Relaxed structures: NbTa3Si4

In NbTa3Si4, a fraction x of the Nb atoms was replaced by Hf. Every composition used one cell of 16 atoms with 2 of these sites, and the atoms and the lattice relaxed.

HfTa3Si4 (Pmm2), relaxed in PBE (GPAW):
{"group": "Pmm2", "cell": {"a": 3.372, "b": 7.995, "c": 4.91}, "sites": [["Hf", "1b", 0, 0.5, 0.9924], ["Si", "2g", 0, 0.2504, 0.6036], ["Si", "2h", 0.5, 0.2435, 0.1177], ["Ta", "1a", 0, 0, 0.9883], ["Ta", "1c", 0.5, 0, 0.4937], ["Ta", "1d", 0.5, 0.5, 0.4889]]}
